Relaxed structures: AgCu5Sn2

In AgCu5Sn2, every Cu atom was replaced by Co, Ni or Au. Each began in the structure of AgCu5Sn2, and the atoms and the lattice relaxed within its symmetry.

AgAu5Sn2 (Pm), held on the lattice of AgCu5Sn2, relaxed in LDA (VASP):
{"group": "Pm", "cell": {"a": 4.829, "b": 4.282, "c": 5.479, "beta": 91.09}, "sites": [["Ag", "1a", 0.8364, 0, 0.7506], ["Au", "1a", 0.3378, 0, 0.5062], ["Au", "1a", 0.8351, 0, 0.2528], ["Au", "1b", 0.1583, 0.5, 0.7497], ["Au", "1b", 0.1661, 0.5, 0.2474], ["Au", "1b", 0.665, 0.5, 0.9934], ["Sn", "1a", 0.3347, 0, 0.002], ["Sn", "1b", 0.6667, 0.5, 0.4979]]}
